Relaxed structures: Al2NP

Biaxial strain was applied to Al2NP in the (11-20) plane. Positive strain is tensile. Indices refer to the conventional cell of the ordered crystal (P3m1). The atoms and the rest of the lattice relaxed, so that the only stress is the imposed one.

Al2NP (P3m1), relaxed in GAM (VASP):
{"group": "P3m1", "cell": {"a": 3.484, "c": 5.75}, "sites": [["Al", "1a", 0, 0, 0.4572], ["Al", "1b", "1/3", "2/3", 0.0372], ["N", "1a", 0, 0, 0.1264], ["P", "1b", "1/3", "2/3", 0.6292]]}

Al2NP (P3m1), relaxed in HSEsol (VASP):
{"group": "P3m1", "cell": {"a": 3.443, "c": 5.727}, "sites": [["Al", "1a", 0, 0, 0.4538], ["Al", "1b", "1/3", "2/3", 0.0404], ["N", "1a", 0, 0, 0.1246], ["P", "1b", "1/3", "2/3", 0.6312]]}

Al2NP (P3m1), -0.8% biaxial strain in the (11-20) plane, relaxed in r2SCAN (VASP):
{"group": "Cm", "cell": {"a": 5.95, "b": 3.482, "c": 5.709, "beta": 90.0}, "sites": [["Al", "2a", 0.1662, 0.5, 0.4543], ["Al", "2a", 0.4993, 0.5, 0.0409], ["N", "2a", 0.166, 0.5, 0.1242], ["P", "2a", 0.0018, 0, 0.6307]]}

Al2NP (P3m1), -0.8% biaxial strain in the (11-20) plane, relaxed in PBEsol (VASP):
{"group": "Cm", "cell": {"a": 5.937, "b": 3.481, "c": 5.735, "beta": 90.0}, "sites": [["Al", "2a", 0.1659, 0.5, 0.4525], ["Al", "2a", 0.4993, 0.5, 0.0424], ["N", "2a", 0.1657, 0.5, 0.1227], ["P", "2a", 0.0023, 0, 0.6323]]}

Al2NP (P3m1), -0.8% biaxial strain in the (11-20) plane, relaxed in GAM (VASP):
{"group": "Cm", "cell": {"a": 5.986, "b": 3.501, "c": 5.705, "beta": 90.0}, "sites": [["Al", "2a", 0.1664, 0.5, 0.4572], ["Al", "2a", 0.4989, 0.5, 0.0383], ["N", "2a", 0.1662, 0.5, 0.1254], ["P", "2a", 0.0018, 0, 0.6291]]}

Al2NP (P3m1), -0.8% biaxial strain in the (11-20) plane, relaxed in HSEsol (VASP):
{"group": "Cm", "cell": {"a": 5.916, "b": 3.458, "c": 5.681, "beta": 90.0}, "sites": [["Al", "2a", 0.1668, 0.5, 0.4539], ["Al", "2a", 0.4989, 0.5, 0.0413], ["N", "2a", 0.1656, 0.5, 0.1236], ["P", "2a", 0.002, 0, 0.6312]]}

Al2NP (P3m1), +0.8% biaxial strain in the (11-20) plane, relaxed in r2SCAN (VASP):
{"group": "Cm", "cell": {"a": 6.046, "b": 3.445, "c": 5.801, "beta": 90.0}, "sites": [["Al", "2a", 0.3329, 0, 0.5461], ["Al", "2a", 0.4991, 0.5, 0.9607], ["N", "2a", 0.3329, 0, 0.8739], ["P", "2a", 0.0018, 0, 0.3693]]}

Al2NP (P3m1), +0.8% biaxial strain in the (11-20) plane, relaxed in PBEsol (VASP):
{"group": "Cm", "cell": {"a": 6.032, "b": 3.434, "c": 5.827, "beta": 90.0}, "sites": [["Al", "2a", 0.3328, 0, 0.5482], ["Al", "2a", 0.4993, 0.5, 0.9591], ["N", "2a", 0.3326, 0, 0.8753], ["P", "2a", 0.002, 0, 0.3674]]}

Al2NP (P3m1), +0.8% biaxial strain in the (11-20) plane, relaxed in GAM (VASP):
{"group": "Cm", "cell": {"a": 6.083, "b": 3.466, "c": 5.797, "beta": 90.0}, "sites": [["Al", "2a", 0.3331, 0, 0.543], ["Al", "2a", 0.4986, 0.5, 0.9636], ["N", "2a", 0.3332, 0, 0.8726], ["P", "2a", 0.0018, 0, 0.3708]]}

Al2NP (P3m1), +0.8% biaxial strain in the (11-20) plane, relaxed in HSEsol (VASP):
{"group": "Cm", "cell": {"a": 6.011, "b": 3.432, "c": 5.772, "beta": 90.0}, "sites": [["Al", "2a", 0.3333, 0, 0.5459], ["Al", "2a", 0.4993, 0.5, 0.9607], ["N", "2a", 0.3329, 0, 0.8743], ["P", "2a", 0.0011, 0, 0.3691]]}

Al2NP (P3m1), +1.6% biaxial strain in the (11-20) plane, relaxed in r2SCAN (VASP):
{"group": "Cm", "cell": {"a": 6.094, "b": 3.43, "c": 5.847, "beta": 90.0}, "sites": [["Al", "2a", 0.3327, 0, 0.5462], ["Al", "2a", 0.498, 0.5, 0.9615], ["N", "2a", 0.3326, 0, 0.8729], ["P", "2a", 0.0033, 0, 0.3694]]}

Al2NP (P3m1), +1.6% biaxial strain in the (11-20) plane, relaxed in PBEsol (VASP):
{"group": "Cm", "cell": {"a": 6.08, "b": 3.414, "c": 5.873, "beta": 90.0}, "sites": [["Al", "2a", 0.3322, 0, 0.5484], ["Al", "2a", 0.4985, 0.5, 0.9598], ["N", "2a", 0.3322, 0, 0.8744], ["P", "2a", 0.0038, 0, 0.3674]]}

Al2NP (P3m1), +1.6% biaxial strain in the (11-20) plane, relaxed in GAM (VASP):
{"group": "Cm", "cell": {"a": 6.131, "b": 3.45, "c": 5.843, "beta": 90.0}, "sites": [["Al", "2a", 0.333, 0, 0.5434], ["Al", "2a", 0.497, 0.5, 0.964], ["N", "2a", 0.3333, 0, 0.8719], ["P", "2a", 0.0033, 0, 0.3707]]}

Al2NP (P3m1), +1.6% biaxial strain in the (11-20) plane, relaxed in HSEsol (VASP):
{"group": "Cm", "cell": {"a": 6.059, "b": 3.406, "c": 5.818, "beta": 90.0}, "sites": [["Al", "2a", 0.3326, 0, 0.5472], ["Al", "2a", 0.4982, 0.5, 0.9605], ["N", "2a", 0.3324, 0, 0.8736], ["P", "2a", 0.0034, 0, 0.3686]]}

Al2NP (P3m1), +1.6% biaxial strain in the (11-20) plane, other dimensions held, relaxed in r2SCAN (VASP):
{"group": "Cm", "cell": {"a": 6.094, "b": 3.463, "c": 5.847, "beta": 90.0}, "sites": [["Al", "2a", 0.3329, 0, 0.5458], ["Al", "2a", 0.4987, 0.5, 0.9613], ["N", "2a", 0.333, 0, 0.8728], ["P", "2a", 0.002, 0, 0.3701]]}

Al2NP (P3m1), +1.6% biaxial strain in the (11-20) plane, other dimensions held, relaxed in PBEsol (VASP):
{"group": "Cm", "cell": {"a": 6.08, "b": 3.455, "c": 5.873, "beta": 90.0}, "sites": [["Al", "2a", 0.3327, 0, 0.5479], ["Al", "2a", 0.499, 0.5, 0.9595], ["N", "2a", 0.3327, 0, 0.8743], ["P", "2a", 0.0022, 0, 0.3683]]}

Al2NP (P3m1), +1.6% biaxial strain in the (11-20) plane, other dimensions held, relaxed in GAM (VASP):
{"group": "Cm", "cell": {"a": 6.131, "b": 3.484, "c": 5.843, "beta": 90.0}, "sites": [["Al", "2a", 0.3331, 0, 0.5429], ["Al", "2a", 0.498, 0.5, 0.9639], ["N", "2a", 0.3334, 0, 0.8718], ["P", "2a", 0.0021, 0, 0.3714]]}

Al2NP (P3m1), +1.6% biaxial strain in the (11-20) plane, other dimensions held, relaxed in HSEsol (VASP):
{"group": "Cm", "cell": {"a": 6.059, "b": 3.443, "c": 5.818, "beta": 90.0}, "sites": [["Al", "2a", 0.3332, 0, 0.5457], ["Al", "2a", 0.4989, 0.5, 0.9613], ["N", "2a", 0.333, 0, 0.8732], ["P", "2a", 0.0016, 0, 0.3698]]}
